Crystal record: Y2In2AlGaN6 (Pm)

This crystal was built from ScInGaN3 (P21/m; itself made from ScN by substitution) by replacing 50% of the Ga by Al in an ordered pattern, then replacing Sc by Y.

PBE: plane-wave DFT (VASP), gave the structure
MACE-MPA-0+D3(BJ): machine-learned potential, relaxed for itself
r2SCAN: meta-GGA DFT (VASP), at the PBE geometry

Computing times, on virtual CPUs of a shared server
Method | k-points | One run
PBE (VASP) | 5×8×3 | 3.1 min on 2 CPUs
r2SCAN (VASP) | 5×8×3 | 4.3 min on 4 CPUs
MACE-MPA-0+D3(BJ) | n/a | under 1 s on 1 CPU
One run is the wall time to compute the 12-atom cell from scratch, at fixed geometry with those k-points, plus any analysis of its bands, orbitals and charges, which differs between methods.

In PBE, the valence edge lies off the points of symmetry and was only roughly located, which at times puts the hole mass 10% or more off.

Property | Method and value
Band gap (eV) | PBE gives 1.23, r2SCAN gives 1.71
Formation energy (eV/atom) | PBE gives −0.552, MACE-MPA-0+D3(BJ) gives −0.730
Volume per atom (Å³) | PBE gives 12.32, MACE-MPA-0+D3(BJ) gives 11.94
Bulk modulus (GPa) | MACE-MPA-0+D3(BJ) gives 169
Harmonic-mean electron mass (m_e) | PBE gives 0.162
Harmonic-mean hole mass (m_e) | PBE gives 0.71

In PBE the gap is indirect; the valence edge is mainly N p.

At 0 K, MACE-MPA-0+D3(BJ) finds no imaginary vibration in a supercell of 24 atoms.

The crystal is monoclinic (Pm). Its primitive cell in fractional coordinates:
a, b, c = 5.723, 3.295, 7.838 Å; α, β, γ = 90°, 90.33°, 90°
N 0.2212 0.75 0.5108
N 0.7842 0.25 0.4984
N 0.5916 0.75 0.1764
N 0.398 0.25 0.8192
N 0.0755 0.25 0.1781
N 0.9278 0.75 0.8173
Y 0.7518 0.25 0.9993
Y 0.2464 0.75 0.9991
Al 0.0809 0.25 0.6597
Ga 0.9221 0.75 0.34
In 0.5862 0.75 0.6621
In 0.4143 0.25 0.3394

Y has 6 N at 2.31 to 2.46 Å; Al has 6 N at 2.11 to 2.24 Å; In has 6 N at 2.30 to 2.45 Å.